Relaxed structures: WMoGe2Si2

Films of WMoGe2Si2 with (110) faces were cut to different thicknesses. Each has the bulk's composition, and bare surfaces. The in-plane lattice was held at the bulk's, and all atoms relaxed.

The (110) surface of WMoGe2Si2 (P4mm), 4.6 Å film, relaxed in PBE (GPAW):
12
Lattice="8.0873 0 0 0 4.6405 0 0 0 15.3202" pbc="T T F"
Ge 2.608 2.32 6.071
Si 5.503 2.32 6.348
Ge 6.749 0 6.456
Mo 0.001 2.32 6.531
Si 1.337 0 6.676
W 4.02 0 6.95
W 4.02 2.32 8.37
Si 1.337 2.32 8.645
Mo 0.001 0 8.789
Ge 6.749 2.32 8.865
Si 5.503 0 8.972
Ge 2.608 0 9.249

The (110) surface of WMoGe2Si2 (P4mm), 7.0 Å film, relaxed in PBE (GPAW):
18
Lattice="8.0873 0 0 0 4.6405 0 0 0 17.6405" pbc="T T F"
Ge 6.806 0 6.329
Ge 2.765 2.32 6.267
Si 5.334 2.32 6.531
Si 1.296 0 6.562
Mo 0.026 2.32 6.649
W 4.072 0 6.688
Ge 2.663 0 8.82
Si 5.382 0 8.82
Mo 8.051 0 8.82
Si 1.307 2.32 8.82
W 4 2.32 8.82
Ge 6.742 2.32 8.82
W 4.072 0 10.953
Mo 0.026 2.32 10.991
Si 1.296 0 11.078
Si 5.334 2.32 11.11
Ge 6.806 0 11.311
Ge 2.765 2.32 11.374

The (110) surface of WMoGe2Si2 (P4mm), 9.3 Å film, relaxed in PBE (GPAW):
24
Lattice="8.0873 0 0 0 4.6405 0 0 0 19.9607" pbc="T T F"
Ge 2.754 2.32 6.319
Ge 6.807 0 6.378
Si 1.291 0 6.548
Si 5.316 2.32 6.487
Mo 0.03 2.32 6.618
W 4.071 0 6.651
Ge 2.676 0 8.818
Si 5.374 0 8.804
Si 1.314 2.32 8.779
W 4.052 2.32 8.842
Ge 6.745 2.32 8.791
Mo 0.008 0 8.855
W 4.052 0 11.119
Mo 0.008 2.32 11.106
Ge 2.676 2.32 11.143
Si 1.314 0 11.182
Ge 6.745 0 11.17
Si 5.374 2.32 11.156
Mo 0.03 0 13.343
W 4.071 2.32 13.31
Si 1.291 2.32 13.413
Si 5.316 0 13.474
Ge 2.754 0 13.642
Ge 6.807 2.32 13.582
